Relaxed structures: Sn2Si3Ge5

In Sn2Si3Ge5, a fraction x of the Sn atoms was replaced by Pb. Every composition used one cell of 10 atoms with 2 of these sites, and the atoms and the lattice relaxed.

SnPbSi3Ge5 (P1), relaxed in r2SCAN (VASP):
10
Lattice="6.452 -2.9026 -0.0178 6.4519 2.9024 -0.0181 -6.4699 -0.0002 6.5115" pbc="T T T"
Pb 4.553 1.161 0.663
Ge 8.905 -0.26 1.438
Si 0.637 1.164 2.014
Ge 5.192 -0.443 2.747
Si 3.21 -1.757 3.248
Ge 1.252 -0.405 3.766
Si 5.813 1.159 4.458
Ge -2.518 -0.335 5.011
Sn 1.872 1.164 5.807
Ge -6.432 0.002 6.5

Pb2Si3Ge5 (C2), relaxed in r2SCAN (VASP):
{"group": "C2", "cell": {"a": 12.965, "b": 5.842, "c": 9.17, "beta": 134.54}, "sites": [["Ge", "2a", 0, 0.9925, 0], ["Ge", "4c", 0.0759, 0.5519, 0.7688], ["Ge", "4c", 0.19, 0.0758, 0.5743], ["Pb", "4c", 0.1983, 0.3001, 0.1046], ["Si", "2b", 0, 0.3028, 0.5], ["Si", "4c", 0.1072, 0.7995, 0.3123]]}
